Relaxed structures: NbBGe2

Hydrostatic pressure was applied to NbBGe2. The atoms and the lattice relaxed at each pressure.

NbBGe2 (R3m), at 5 GPa, relaxed in PBEsol (VASP):
{"group": "R3m", "cell": {"a": 3.152, "c": 20.21}, "sites": [["B", "3a", 0, 0, 0.9389], ["Ge", "3a", 0, 0, 0.1052], ["Ge", "3a", 0, 0, 0.6667], ["Nb", "3a", 0, 0, 0.5392]]}

NbBGe2 (R3m), at 10 GPa, relaxed in PBEsol (VASP):
{"group": "R3m", "cell": {"a": 3.118, "c": 20.007}, "sites": [["B", "3a", 0, 0, 0.9394], ["Ge", "3a", 0, 0, 0.1046], ["Ge", "3a", 0, 0, 0.6672], ["Nb", "3a", 0, 0, 0.5389]]}

NbBGe2 (R3m), at 15 GPa, relaxed in PBEsol (VASP):
{"group": "R3m", "cell": {"a": 3.088, "c": 19.84}, "sites": [["B", "3a", 0, 0, 0.9398], ["Ge", "3a", 0, 0, 0.1041], ["Ge", "3a", 0, 0, 0.6675], ["Nb", "3a", 0, 0, 0.5386]]}

NbBGe2 (R3m), at 20 GPa, relaxed in PBEsol (VASP):
{"group": "R3m", "cell": {"a": 3.061, "c": 19.696}, "sites": [["B", "3a", 0, 0, 0.0599], ["Ge", "3a", 0, 0, 0.3322], ["Ge", "3a", 0, 0, 0.8963], ["Nb", "3a", 0, 0, 0.4616]]}
